Relaxed structures: Ni3Fe5

In Ni3Fe5 at 12 GPa, every Ni atom was replaced by Co or Pt. Each began in the structure of Ni3Fe5, and the atoms and the lattice relaxed at 12 GPa within its symmetry.

Pt3Fe5 (P4mm), at 12 GPa, spin-polarized, relaxed in PBEsol (VASP):
{"group": "P4mm", "cell": {"a": 2.699, "c": 13.296}, "sites": [["Fe", "1a", 0, 0, 0.2784], ["Fe", "1a", 0, 0, 0.4912], ["Fe", "1b", 0.5, 0.5, 0.3872], ["Fe", "1b", 0.5, 0.5, 0.5995], ["Fe", "1b", 0.5, 0.5, 0.8662], ["Pt", "1a", 0, 0, 0.7304], ["Pt", "1a", 0, 0, 0.9963], ["Pt", "1b", 0.5, 0.5, 0.1507]]}
